Relaxed structures: HfZr2TiO8

In HfZr2TiO8, one O atom in 24 (next to 1 Hf and 2 Zr) was replaced by H, N or F. All runs used one cell of 36 atoms, in which the atoms and the lattice relaxed.

HfZr2TiO8 (C2/m), relaxed in r2SCAN:
{"group": "C2/m", "cell": {"a": 9.558, "b": 6.355, "c": 4.803, "beta": 90.23}, "sites": [["Hf", "2c", 0, 0, 0.5], ["O", "4i", 0.1476, 0, 0.8126], ["O", "4i", 0.1504, 0.5, 0.7904], ["O", "8j", 0.0952, 0.2622, 0.3118], ["Ti", "2d", 0, 0.5, 0.5], ["Zr", "4e", 0.25, 0.25, 0]]}

H substituting for O (next to 1 Hf and 2 Zr) in HfZr2TiO8 (C2/m), 1 in 24, spin-polarized, relaxed in r2SCAN:
36
Lattice="-4.7783 3.1925 -4.8043 4.7939 3.1974 -4.7968 0.003 -6.3925 -4.8022" pbc="T T T"
Hf -0.02 0.001 -12.073
O -0.863 1.671 -11.066
O -0.862 -1.534 -11.039
H 1.444 0.027 -10.539
Zr 2.403 -1.656 -9.59
Zr -2.369 -1.575 -9.634
Zr -2.372 1.593 -9.576
O 3.37 -3.199 -8.722
O -1.453 -0.006 -8.67
O 3.299 -0.047 -8.663
O -1.4 -3.171 -8.636
O -1.451 3.215 -8.604
O 0.9 -1.685 -8.15
O 0.92 1.538 -8.193
O -3.848 -1.506 -8.084
O 1.002 4.848 -8.082
Ti -0.009 -3.183 -7.197
Hf -0.015 0.004 -7.208
Ti 0.008 3.207 -7.223
Ti -4.687 -0.023 -7.103
O -0.946 -4.715 -6.32
O -0.948 -1.72 -6.315
O 3.875 1.516 -6.295
O -0.922 1.58 -6.276
O 1.431 -3.175 -5.817
O -3.35 -0.008 -5.778
O 1.464 3.18 -5.82
O 1.412 -0.038 -5.711
O -3.351 3.207 -5.707
Zr -2.345 1.64 -4.789
Zr 2.341 1.562 -4.842
Zr -2.307 -1.581 -4.694
O -1.415 0 -3.871
O 0.901 -1.671 -3.295
O 0.908 1.656 -3.307
Hf 0.018 -0.001 -2.376

N substituting for O (next to 1 Hf and 2 Zr) in HfZr2TiO8 (C2/m), 1 in 24, spin-polarized, relaxed in r2SCAN:
36
Lattice="-4.7844 3.1816 -4.8251 4.7881 3.1821 -4.8085 0.0014 -6.3649 -4.8176" pbc="T T T"
Hf -0.023 -0.002 -12.083
O -0.919 -1.678 -11.153
O -0.919 1.661 -11.149
N 1.422 0.015 -10.55
Zr -2.4 -1.581 -9.643
Zr 2.419 -1.6 -9.586
Zr -2.388 1.592 -9.632
O 3.371 -3.234 -8.759
O -1.416 -0.004 -8.734
O -1.432 -3.173 -8.635
O 3.38 -0.013 -8.597
O -1.441 3.18 -8.645
O -3.879 -1.516 -8.152
O 0.91 -1.654 -8.142
O 0.922 1.646 -8.137
O 0.909 4.688 -8.143
Ti -0.016 -3.192 -7.227
Ti -4.748 -0.008 -7.187
Hf -0.009 0.002 -7.229
Ti 0.011 3.198 -7.21
O -0.918 -4.677 -6.32
O -0.92 -1.679 -6.319
O 3.871 1.512 -6.323
O -0.918 1.672 -6.332
O 1.441 -3.177 -5.83
O -3.336 0.003 -5.824
O 1.429 3.173 -5.838
O 1.396 -0.02 -5.722
O -3.382 3.192 -5.715
Zr -2.391 1.6 -4.829
Zr 2.372 1.574 -4.834
Zr -2.329 -1.591 -4.749
O -1.39 0.056 -3.898
O 0.917 -1.659 -3.304
O 0.913 1.674 -3.307
Hf 0.01 0 -2.401

F substituting for O (next to 1 Hf and 2 Zr) in HfZr2TiO8 (C2/m), 1 in 24, spin-polarized, relaxed in r2SCAN:
36
Lattice="-4.8017 3.1887 -4.8313 4.7906 3.195 -4.7965 -0.0118 -6.391 -4.8187" pbc="T T T"
Hf -0.098 -0.011 -12.15
O -0.929 -1.545 -11.104
O -0.913 1.664 -11.117
F 1.402 0.03 -10.58
Zr -2.393 -1.581 -9.66
Zr 2.403 -1.658 -9.597
Zr -2.4 1.591 -9.61
O 3.334 -3.218 -8.759
O -1.437 -3.176 -8.661
O 3.305 -0.053 -8.656
O -1.468 -0.008 -8.708
O -1.487 3.212 -8.652
O 0.884 -1.687 -8.165
O 0.916 1.54 -8.189
O -3.895 -1.509 -8.131
O 0.952 4.834 -8.129
Ti -0.023 3.204 -7.253
Ti -0.009 -3.182 -7.206
Hf -0.043 -0.002 -7.226
Ti -4.701 -0.039 -7.127
O -0.951 -4.716 -6.331
O -0.956 -1.72 -6.322
O 3.863 1.52 -6.309
O -0.949 1.578 -6.303
O 1.417 -3.175 -5.828
O -3.363 -0.03 -5.793
O 1.442 3.2 -5.832
O 1.385 -0.048 -5.725
O -3.371 3.208 -5.73
Zr 2.311 1.557 -4.883
Zr -2.368 1.642 -4.806
Zr -2.286 -1.571 -4.671
O -1.415 0.021 -3.871
O 0.903 -1.673 -3.295
O 0.906 1.661 -3.316
Hf 0.029 0.002 -2.375
